Relaxed structures: Sb2SeTe2

Biaxial strain was applied to Sb2SeTe2 in the (0001) plane. Positive strain is tensile. The atoms and the rest of the lattice relaxed, so that the only stress is the imposed one.

Sb2SeTe2 (R-3m), -0.75% biaxial strain in the (0001) plane, relaxed in PBE+D3(BJ) (VASP):
{"group": "R-3m", "cell": {"a": 4.156, "c": 29.546}, "sites": [["Sb", "6c", 0, 0, 0.1064], ["Se", "3b", 0, 0, 0.5], ["Te", "6c", 0, 0, 0.2866]]}

Sb2SeTe2 (R-3m), +1.5% biaxial strain in the (0001) plane, other dimensions held, relaxed in PBE+D3(BJ) (VASP):
{"group": "R-3m", "cell": {"a": 4.251, "c": 29.309}, "sites": [["Sb", "6c", 0, 0, 0.1069], ["Se", "3b", 0, 0, 0.5], ["Te", "6c", 0, 0, 0.2855]]}
